Tetragonal SrPbZn2Cl8 from first principles

SrPbZn2Cl8 was derived from SrZnCl4 (I41/a) by replacing 50% of the Sr by Ca in an ordered pattern, then replacing Ca by Pb.

r2SCAN: meta-GGA DFT (VASP), gave the structure
HSE06: hybrid DFT (VASP), at the r2SCAN geometry
PBEsol: plane-wave DFT (VASP), relaxed for itself

Computing times, on virtual CPUs of a shared Intel Xeon server
Method | k-points | One run
r2SCAN (VASP) | 4×4×4 | not given
PBEsol (VASP) | 4×4×4 | not given
GLLB-SC (GPAW) | 4×4×4 | 1.8 min on 4 CPUs
TASK (VASP) | 4×4×4 | not given
DD-r2SCANH (VASP) | 2×2×2 | not given
HSE06 (VASP) | 2×2×2 | not given
HSE06+BSE (VASP) | 4×4×4 | not given
One run is the wall time to compute the 12-atom cell from scratch, at fixed geometry with those k-points, plus any analysis of its bands, orbitals and charges, which differs between methods. One run of DD-r2SCANH (VASP) leaves out the run for its permittivity. The time of a method with +BSE in its name includes its semilocal bands and screening, but not the run whose gap it borrows.

Spin-orbit coupling is left out of the properties listed below, though the crystal holds Pb. Optical values are for the mean permittivity over polarisations, from direct transitions, broadened by 0.1 eV or more, and lack excitons, local fields and phonons. They have a k-mesh of their own (6×6×6), which can leave them a few per cent off. For HSE06 they come from the transitions of r2SCAN, all moved by the difference between the direct gaps, which can jump by a few tenths of an eV where that gap changes its k-point or its bands. The onset of absorption is not the band gap. In tests on known crystals, it was typically 23% too low in PBEsol and 8% too low in r2SCAN, but 9% too high with the hybrid HSE06. In tests on transparent crystals, the index at 589 nm was typically 11% too high in PBEsol and 6% too high in r2SCAN, and 3 or 4% off with the hybrid HSE06.

The crystal is tetragonal (I-4). Its primitive cell in extended XYZ format, in Å:
12
Lattice="0 -6.4989 0 -6.4989 0 0 3.2494 -3.2494 -7.2186" pbc="T T T"
Cl -2.229 -1.577 -1.176
Cl -1.018 -4.924 -2.431
Cl -1.675 -2.232 -4.788
Cl 1.672 -7.519 -6.043
Cl -4.269 -4.922 -1.176
Cl 1.018 -1.575 -2.431
Cl 1.675 -4.267 -4.788
Cl -1.672 -5.479 -6.043
Zn 0 -3.249 -3.609
Zn -3.249 -3.249 0
Pb -3.249 -6.499 -3.609
Sr 0 0 0

Property | Method and value
Band gap (eV) | r2SCAN gives 4.82, HSE06 gives 5.49, PBEsol gives 4.20
Formation energy (eV/atom) | r2SCAN gives −1.738, PBEsol gives −1.514
Volume per atom (Å³) | r2SCAN gives 25.41, PBEsol gives 24.66
Onset of strong absorption (10 per μm), in eV | r2SCAN gives 4.94, HSE06 gives 5.60, PBEsol gives 4.34
Reflectance at 589 nm (%) | r2SCAN gives 10.5, HSE06 gives 9.6, PBEsol gives 12.8

In r2SCAN the gap is direct; the valence edge is mainly Cl p; the conduction edge is mainly Pb p and Zn s. Excitons were added by the Bethe-Salpeter equation (HSE06+BSE, in VASP), on PBEsol bands moved rigidly to the gap of HSE06. In tests, such excitons' binding energies lay up to 35% above those of published calculations. The ions are held still. In a polar crystal their screening weakens the real binding, at times severalfold if it is well under 1 eV. The equation's k-mesh and limited bands can put its refractive index 5% off, or 10% near the absorption edge. HSE06's gap is often 1 to 3 eV too narrow in a wide-gap crystal, and about 1 eV in a thin film, which puts the excitons too low by as much, and an index up to 15% too high. In HSE06+BSE, the lowest direct exciton's binding energy is 0.73 eV, the lowest bright exciton's energy is 4.76 eV, the onset of strong absorption is 4.57 eV and the mean refractive index at 589 nm is 2.08. The binding energy counts from the smallest direct gap, and that exciton is bright.

At 0 K, the machine-learned potential PET-OMat-S finds no imaginary vibration in a supercell of 48 atoms.